Relaxed structures: In2AsBi

In In2AsBi, one Bi atom in 8 was replaced by P, Sn or Sb. All runs used one cell of 32 atoms, in which the atoms and the lattice relaxed.

In2AsBi (P-4m2), relaxed in r2SCAN+SOC:
{"group": "P-4m2", "cell": {"a": 4.534, "c": 6.491}, "sites": [["As", "1c", 0.5, 0.5, 0.5], ["Bi", "1a", 0, 0, 0], ["In", "2g", 0, 0.5, 0.726]]}

P substituting for Bi in In2AsBi (P-4m2), 1 in 8, relaxed in r2SCAN:
{"group": "I-42m", "cell": {"a": 12.725, "c": 12.809}, "sites": [["As", "16j", 0.0001, 0.2464, 0.2444], ["Bi", "2b", 0, 0, 0.5], ["Bi", "4c", 0, 0.5, 0], ["Bi", "8i", 0.2488, 0.2488, 0.0008], ["In", "8i", 0.1149, 0.1149, 0.1225], ["In", "8i", 0.1255, 0.1255, 0.639], ["In", "16j", 0.1242, 0.3718, 0.3613], ["P", "2a", 0, 0, 0]]}

P substituting for Bi in In2AsBi (P-4m2), 1 in 8, relaxed in PBEsol:
{"group": "I-42m", "cell": {"a": 12.663, "c": 12.755}, "sites": [["As", "16j", 0.0002, 0.2464, 0.244], ["Bi", "2b", 0, 0, 0.5], ["Bi", "4c", 0, 0.5, 0], ["Bi", "8i", 0.249, 0.249, 0.001], ["In", "8i", 0.1149, 0.1149, 0.1221], ["In", "8i", 0.1253, 0.1253, 0.6395], ["In", "16j", 0.1241, 0.3716, 0.3611], ["P", "2a", 0, 0, 0]]}

P substituting for Bi in In2AsBi (P-4m2), 1 in 8, relaxed in r2SCAN+SOC:
{"group": "I-42m", "cell": {"a": 12.724, "c": 12.834}, "sites": [["As", "16j", 0.0001, 0.2463, 0.2444], ["Bi", "2b", 0, 0, 0.5], ["Bi", "4c", 0, 0.5, 0], ["Bi", "8i", 0.2488, 0.2488, 0.0009], ["In", "8i", 0.1148, 0.1148, 0.1225], ["In", "8i", 0.1255, 0.1255, 0.6392], ["In", "16j", 0.1242, 0.3718, 0.3609], ["P", "2a", 0, 0, 0]]}

Sn substituting for Bi in In2AsBi (P-4m2), 1 in 8, relaxed in r2SCAN:
{"group": "I-42m", "cell": {"a": 12.798, "c": 12.92}, "sites": [["As", "16j", 0.0006, 0.2498, 0.2497], ["Bi", "2b", 0, 0, 0.5], ["Bi", "4c", 0, 0.5, 0], ["Bi", "8i", 0.2486, 0.2486, 0.0011], ["In", "8i", 0.1198, 0.1198, 0.1341], ["In", "8i", 0.1255, 0.1255, 0.6374], ["In", "16j", 0.1253, 0.3744, 0.8631], ["Sn", "2a", 0, 0, 0]]}

Sn substituting for Bi in In2AsBi (P-4m2), 1 in 8, relaxed in PBEsol:
{"group": "I-42m", "cell": {"a": 12.738, "c": 12.859}, "sites": [["As", "16j", 0.0006, 0.2497, 0.2497], ["Bi", "2b", 0, 0, 0.5], ["Bi", "4c", 0, 0.5, 0], ["Bi", "8i", 0.2484, 0.2484, 0.0013], ["In", "8i", 0.1197, 0.1197, 0.1344], ["In", "8i", 0.1256, 0.1256, 0.6374], ["In", "16j", 0.1253, 0.3743, 0.863], ["Sn", "2a", 0, 0, 0]]}

Sn substituting for Bi in In2AsBi (P-4m2), 1 in 8, relaxed in r2SCAN+SOC:
{"group": "I-42m", "cell": {"a": 12.785, "c": 12.977}, "sites": [["As", "16j", 0.0009, 0.2497, 0.2495], ["Bi", "2b", 0, 0, 0.5], ["Bi", "4c", 0, 0.5, 0], ["Bi", "8i", 0.2489, 0.2489, 0.0015], ["In", "8i", 0.1196, 0.1196, 0.1339], ["In", "8i", 0.1254, 0.1254, 0.638], ["In", "16j", 0.1254, 0.3743, 0.8626], ["Sn", "2a", 0, 0, 0]]}
